Tetragonal WFeIr2 from first principles

The starting structure is a calculated one from the Alexandria database (agm003178297).

The geometry is from PBEsol (VASP, 450 eV cutoff) under symmetry constraints. Single-point runs followed with LDA+SOC (VASP) and r2SCAN (VASP). Values from the machine-learned potential PET-OMat-S follow a separate relaxation.

Computing times, on virtual CPUs of a shared Intel Xeon server
Method | k-points | One run
PBEsol (VASP) | 14×14×14 | not given
LDA+SOC (VASP) | 14×14×14 | not given
r2SCAN (VASP) | 14×14×14 | not given
mBEEF (VASP) | 14×14×14 | not given
PET-OMat-S | n/a | under 1 s on 1 CPU
PBEsol+DMFT (w2dynamics) | 10×10×10 | 5.7 min on 8 CPUs
One run is the wall time to compute the 4-atom cell from scratch, at fixed geometry with those k-points, plus any analysis of its bands, orbitals and charges, which differs between methods. DMFT's k-points and times are for primitive cells, which can have fewer atoms, and one run covers its bands and all the iterations of its loop.

The Fermi velocity is from interpolated bands, which at times puts it 10 to 20% too low. The density of states is a broadened average over interpolated bands, and can be 20% or more from the value at the Fermi level itself. Bulk WFeIr2 was computed with parallel spins. At its relaxed geometry under PBEsol, the lower of two antiparallel starts ends about 20 meV per magnetic atom higher, and no other order was tried.

Property | Method and value
Formation energy (eV/atom) | PBEsol gives −0.235, PET-OMat-S gives −0.224
Spin moment per atom (μB) | PBEsol gives 0.54, LDA+SOC gives 0.43, r2SCAN gives 0.66
Volume per atom (Å³) | PBEsol gives 13.73, PET-OMat-S gives 14.06
Bulk modulus (GPa) | PET-OMat-S gives 210
Density of states at E_F (states/eV per atom) | PBEsol gives 0.73, LDA+SOC gives 0.89, r2SCAN gives 0.53
Mean Fermi velocity (10⁵ m/s) | PBEsol gives 4.3, r2SCAN gives 5.6

It has no band gap in PBEsol, and the states at the Fermi level are mainly Fe d and Ir d. Dynamical mean-field theory (PBEsol+DMFT in w2dynamics; U = 6.6 eV and J = 0.82 eV on Fe d) describes the paramagnet at 600 K. Such results depend on U and J. The paramagnet is a metal whose quasiparticles are damped, so its mass enhancement is rough. It has a mass enhancement of 2.6 and unscreened d moments of up to 1.4 μB.

At 0 K, PET-OMat-S finds no imaginary vibration in a supercell of 32 atoms.

The crystal is tetragonal, I4/mmm (No. 139), with a = 3.827 Å, c = 7.497 Å. Its sites are Fe 2b (0, 0, 1/2); W 2a (0, 0, 0); Ir 4d (0, 1/2, 1/4).